Relaxed structures: Mo4S5Se3

One point defect at a time was put into Mo4S5Se3: Se-on-S antisite (site 1 of 5); Se-on-S antisite (site 4 of 5); H interstitial. The perfect cell has 24 atoms. Its lattice was held, and the atoms relaxed.

A neutral Se-on-S antisite (site 1 of 5) in Mo4S5Se3 (Pm), 24-atom cell, relaxed in PBE+D3(BJ) (GPAW):
24
Lattice="-5.5315 3.1947 -0.0005 5.5315 3.1947 0.0005 -0.0015 3.1947 -12.3318" pbc="T T T"
Se -1.844 4.792 -10.885
Se -4.616 6.387 -10.881
Se 0.915 6.392 -10.88
Se -1.842 7.987 -10.857
Mo -0.919 3.208 -9.162
Mo -3.689 4.792 -9.166
Mo 1.827 4.792 -9.167
Mo -0.919 6.376 -9.162
S 0.921 3.194 -7.627
S -1.849 4.792 -7.625
S 0.921 6.39 -7.627
Se 3.683 4.792 -7.466
S -0.921 3.199 -4.709
S -3.683 4.792 -4.686
S 1.844 4.792 -4.681
S -0.921 6.386 -4.709
Mo 0.908 3.193 -3.153
Mo -1.828 4.792 -3.15
Mo 3.705 4.792 -3.153
Mo 0.908 6.391 -3.153
S -0.921 3.194 -1.6
S 4.611 3.195 -1.6
Se 1.846 1.597 -1.44
Se 1.846 4.792 -1.443

A neutral Se-on-S antisite (site 4 of 5) in Mo4S5Se3 (Pm), 24-atom cell, relaxed in PBE+D3(BJ) (GPAW):
24
Lattice="-5.5315 3.1947 -0.0005 5.5315 3.1947 0.0005 -0.0015 3.1947 -12.3318" pbc="T T T"
Se -1.835 4.795 -10.885
Se -4.612 6.389 -10.853
Se 0.915 6.389 -10.88
Se -1.835 7.984 -10.885
Mo -0.937 3.195 -9.162
Mo -3.677 4.779 -9.167
Mo 1.854 4.805 -9.167
Mo -0.922 6.389 -9.161
S -1.844 4.792 -7.626
S 3.688 4.792 -7.625
S 0.925 6.389 -7.627
Se 0.925 3.195 -7.468
S -0.932 3.195 -4.709
S -3.686 4.789 -4.681
S 1.846 4.795 -4.681
S -0.928 6.389 -4.713
Mo 0.904 3.195 -3.155
Mo -1.831 4.793 -3.15
Mo 0.902 6.389 -3.153
Mo 3.701 4.791 -3.15
S -0.924 3.195 -1.601
S 4.607 3.195 -1.598
Se 1.84 1.597 -1.442
Se 1.84 4.792 -1.442

A neutral H interstitial in Mo4S5Se3 (Pm), 24-atom cell, relaxed in PBE+D3(BJ) (GPAW):
25
Lattice="-5.5315 3.1947 -0.0005 5.5315 3.1947 0.0005 -0.0015 3.1947 -12.3318" pbc="T T T"
Se -1.797 4.834 -10.92
Se -4.578 6.415 -10.942
Se 0.932 6.415 -10.913
Se -1.797 7.995 -10.92
Mo -0.841 3.22 -9.162
Mo 1.855 4.778 -9.167
Mo -3.677 4.857 -9.168
Mo -0.891 6.415 -9.168
H 2.806 6.415 -9.218
S 0.959 3.22 -7.581
S -1.8 4.836 -7.61
S 3.731 4.798 -7.61
S 0.936 6.415 -7.612
S -0.888 3.22 -4.749
S -3.647 4.816 -4.719
S 1.884 4.818 -4.718
S -0.886 6.415 -4.747
Mo 0.942 3.22 -3.191
Mo -1.789 4.817 -3.186
Mo 3.743 4.818 -3.186
Mo 0.944 6.415 -3.185
S -0.884 3.22 -1.63
S 4.647 3.22 -1.631
Se 1.883 1.625 -1.474
Se 1.883 4.815 -1.474
